Relaxed structures: WMoS3Se

In a sheet of WMoS3Se, every Mo atom was replaced by Hf or Re. Each began in the structure of WMoS3Se, and the atoms and the in-plane lattice relaxed within its symmetry.

A sheet of WHfS3Se, relaxed in PBE (VASP):
6
Lattice="5.9396 0 0 0 3.3592 0 0 0 16.3405" pbc="T T F"
Se 0.909 1.68 6.551
S 4.006 0 6.669
W 5.887 0 8.235
Hf 3.05 1.68 8.283
S 0.909 1.68 9.728
S 4.047 0 9.864

A sheet of WHfS3Se, held on the lattice of WMoS3Se, relaxed in PBE (VASP):
6
Lattice="5.5708 0 0 0 3.2209 0 0 0 16.2904" pbc="T T F"
Se 0.869 1.61 6.467
S 3.737 0 6.577
W 5.54 0 8.203
Hf 2.863 1.61 8.253
S 0.858 1.61 9.762
S 3.774 0 9.893
